Relaxed structures: NiCu3

Films of NiCu3 with (110) faces were cut to different thicknesses. Each has the bulk's composition, and bare surfaces. Indices refer to the conventional cell of the ordered crystal (Pmmm). On the cubic axes of the simpler crystal in which Ni and Cu aren't told apart, (110) is of the type {111}. The in-plane lattice was held at the bulk's, and all atoms relaxed.

NiCu3 (Pmmm), relaxed in PBE (VASP):
{"group": "Pmmm", "cell": {"a": 2.55, "b": 3.577, "c": 5.108}, "sites": [["Cu", "1f", 0.5, 0.5, 0], ["Cu", "2q", 0, 0, 0.2539], ["Ni", "1h", 0.5, 0.5, 0.5]]}

The (110) surface of NiCu3 (Pmmm), 4.2 Å film, relaxed in PBE (VASP):
8
Lattice="5.1082 0 0 0 4.3931 0 0 0 15.0765" pbc="T T F"
Cu 0 0.702 6.5
Cu 1.29 2.891 6.485
Cu 3.818 2.891 6.485
Ni 2.554 0.688 6.589
Ni 2.554 3.658 8.487
Cu 1.29 1.455 8.592
Cu 3.818 1.455 8.592
Cu 0 3.644 8.577

The (110) surface of NiCu3 (Pmmm), 6.2 Å film, relaxed in PBE (VASP):
12
Lattice="5.1082 0 0 0 4.3931 0 0 0 17.153" pbc="T T F"
Cu 0 0.694 6.479
Cu 1.293 2.885 6.504
Cu 3.815 2.885 6.504
Ni 2.554 0.662 6.574
Cu 1.287 1.433 8.576
Cu 3.821 1.433 8.576
Cu 0 3.63 8.576
Ni 2.554 3.63 8.576
Ni 2.554 2.204 10.579
Cu 1.293 4.375 10.649
Cu 3.815 4.375 10.649
Cu 0 2.172 10.674

The (110) surface of NiCu3 (Pmmm), 8.3 Å film, relaxed in PBE (VASP):
16
Lattice="5.1082 0 0 0 4.3931 0 0 0 19.2294" pbc="T T F"
Cu 0 0.715 6.486
Cu 1.294 2.904 6.501
Cu 3.814 2.904 6.501
Ni 2.554 0.687 6.583
Cu 1.292 1.443 8.585
Cu 3.816 1.443 8.585
Cu 0 3.635 8.567
Ni 2.554 3.631 8.572
Cu 1.292 4.336 10.644
Cu 3.816 4.336 10.644
Cu 0 2.144 10.662
Ni 2.554 2.148 10.658
Ni 2.554 0.7 12.646
Cu 0 0.671 12.744
Cu 1.294 2.875 12.728
Cu 3.814 2.875 12.728
